Relaxed structures: CdSnO3

The amount of Ag in CdSnO3 was varied, by putting it in place of one Sn atom in cells of 40 and 20 atoms. In each cell the atoms and the lattice relaxed.

Ag substituting for Sn in CdSnO3 (R-3), 12.5% Ag, spin-polarized, relaxed in r2SCAN:
{"group": "R3", "cell": {"a": 10.951, "c": 15.006}, "sites": [["Ag", "3a", 0, 0, 0.6572], ["Cd", "3a", 0, 0, 0.1341], ["Cd", "3a", 0, 0, 0.8629], ["Cd", "9b", 0.0036, 0.5001, 0.135], ["Cd", "9b", 0.1656, 0.8319, 0.1998], ["O", "9b", 0.0095, 0.3163, 0.0767], ["O", "9b", 0.0098, 0.8173, 0.0764], ["O", "9b", 0.0121, 0.8541, 0.744], ["O", "9b", 0.0261, 0.1796, 0.5896], ["O", "9b", 0.0263, 0.6758, 0.5894], ["O", "9b", 0.1514, 0.4741, 0.5895], ["O", "9b", 0.1565, 0.0152, 0.2568], ["O", "9b", 0.1771, 0.1505, 0.4098], ["Sn", "3a", 0, 0, 0.3458], ["Sn", "9b", 0.0003, 0.4995, 0.6541], ["Sn", "9b", 0.0008, 0.501, 0.3455]]}

Ag substituting for Sn in CdSnO3 (R-3), 12.5% Ag, spin-polarized, relaxed in PBEsol:
{"group": "R3", "cell": {"a": 10.958, "c": 14.937}, "sites": [["Ag", "3a", 0, 0, 0.657], ["Cd", "3a", 0, 0, 0.1334], ["Cd", "3a", 0, 0, 0.8636], ["Cd", "9b", 0.0038, 0.5002, 0.1345], ["Cd", "9b", 0.1662, 0.832, 0.2006], ["O", "9b", 0.0099, 0.3169, 0.0774], ["O", "9b", 0.0101, 0.8177, 0.0771], ["O", "9b", 0.0107, 0.8543, 0.7443], ["O", "9b", 0.0261, 0.1788, 0.589], ["O", "9b", 0.0262, 0.6762, 0.5885], ["O", "9b", 0.1519, 0.4739, 0.5888], ["O", "9b", 0.156, 0.0145, 0.2561], ["O", "9b", 0.1777, 0.151, 0.4106], ["Sn", "3a", 0, 0, 0.3462], ["Sn", "9b", 0.0004, 0.4995, 0.6538], ["Sn", "9b", 0.0014, 0.5014, 0.3459]]}

Ag substituting for Sn in CdSnO3 (R-3), 12.5% Ag, spin-polarized, relaxed in HSE06:
{"group": "R3", "cell": {"a": 10.922, "c": 15.059}, "sites": [["Ag", "3a", 0, 0, 0.658], ["Cd", "3a", 0, 0, 0.1337], ["Cd", "3a", 0, 0, 0.8638], ["Cd", "9b", 0.0035, 0.5, 0.1348], ["Cd", "9b", 0.1657, 0.8319, 0.2001], ["O", "9b", 0.0092, 0.8172, 0.0757], ["O", "9b", 0.0093, 0.3165, 0.076], ["O", "9b", 0.0122, 0.8547, 0.743], ["O", "9b", 0.0252, 0.1781, 0.5907], ["O", "9b", 0.0261, 0.6758, 0.59], ["O", "9b", 0.1511, 0.4741, 0.5901], ["O", "9b", 0.1568, 0.0152, 0.2575], ["O", "9b", 0.1767, 0.1507, 0.4091], ["Sn", "3a", 0, 0, 0.3453], ["Sn", "9b", 0.0003, 0.4997, 0.6546], ["Sn", "9b", 0.0009, 0.5008, 0.3449]]}

Ag substituting for Sn in CdSnO3 (R-3), 25% Ag, spin-polarized, relaxed in r2SCAN:
20
Lattice="-5.4694 -0.0301 0.0037 -2.7608 -4.76 0.0341 2.7193 -1.6346 10.0163" pbc="T T T"
Sn -2.77 -1.597 0.222
O -6.207 -4.669 1.197
O -3.879 -3.032 1.177
O -0.968 -1.82 1.171
Cd -2.777 -4.75 2.064
Cd -5.508 -3.182 3.04
O -4.32 -4.86 3.838
O -2.066 -3.261 3.919
O -4.52 -1.372 3.881
Ag -2.776 -1.608 4.898
Sn -2.794 -4.771 5.219
O -1.132 -1.497 6.135
O -0.994 -5.03 6.198
O -3.464 -3.206 6.321
Cd -0.055 -3.214 7.071
Cd -2.773 -1.667 7.999
O -4.587 -4.61 8.911
O -1.671 -3.394 8.893
O 0.64 -1.75 8.875
Sn -2.787 -4.826 9.865

Ag substituting for Sn in CdSnO3 (R-3), 25% Ag, spin-polarized, relaxed in PBEsol:
20
Lattice="-5.4701 -0.0292 0.002 -2.7604 -4.7608 0.0334 2.7229 -1.6359 9.9691" pbc="T T T"
Sn -2.769 -1.597 0.227
O -6.213 -4.665 1.202
O -3.88 -3.04 1.182
O -0.96 -1.819 1.177
Cd -2.776 -4.751 2.055
Cd -5.506 -3.182 3.039
O -4.324 -4.868 3.81
O -2.067 -3.258 3.889
O -4.516 -1.371 3.851
Ag -2.775 -1.609 4.87
Sn -2.794 -4.772 5.198
O -1.139 -1.504 6.112
O -0.983 -5.034 6.173
O -3.467 -3.191 6.291
Cd -0.052 -3.215 7.024
Cd -2.769 -1.668 7.971
O -1.663 -3.392 8.837
O 0.646 -1.757 8.821
O -4.588 -4.611 8.854
Sn -2.783 -4.827 9.812

Ag substituting for Sn in CdSnO3 (R-3), 25% Ag, spin-polarized, relaxed in HSE06:
20
Lattice="-5.4524 -0.0301 -0.0028 -2.7523 -4.7478 0.0333 2.7227 -1.6352 10.06" pbc="T T T"
Sn -2.769 -1.593 0.21
O -6.197 -4.662 1.188
O -3.872 -3.024 1.167
O -0.976 -1.814 1.163
Cd -2.779 -4.739 2.058
Cd -5.483 -3.175 3.056
O -4.294 -4.849 3.857
O -4.476 -1.388 3.922
O -2.047 -3.235 3.958
Ag -2.755 -1.606 4.93
Sn -2.772 -4.76 5.225
O -1.125 -1.492 6.139
O -0.972 -5.02 6.202
O -3.44 -3.201 6.335
Cd -0.047 -3.206 7.094
Cd -2.758 -1.67 8.042
O -1.663 -3.393 8.936
O 0.642 -1.748 8.918
O -4.565 -4.607 8.95
Sn -2.774 -4.819 9.911
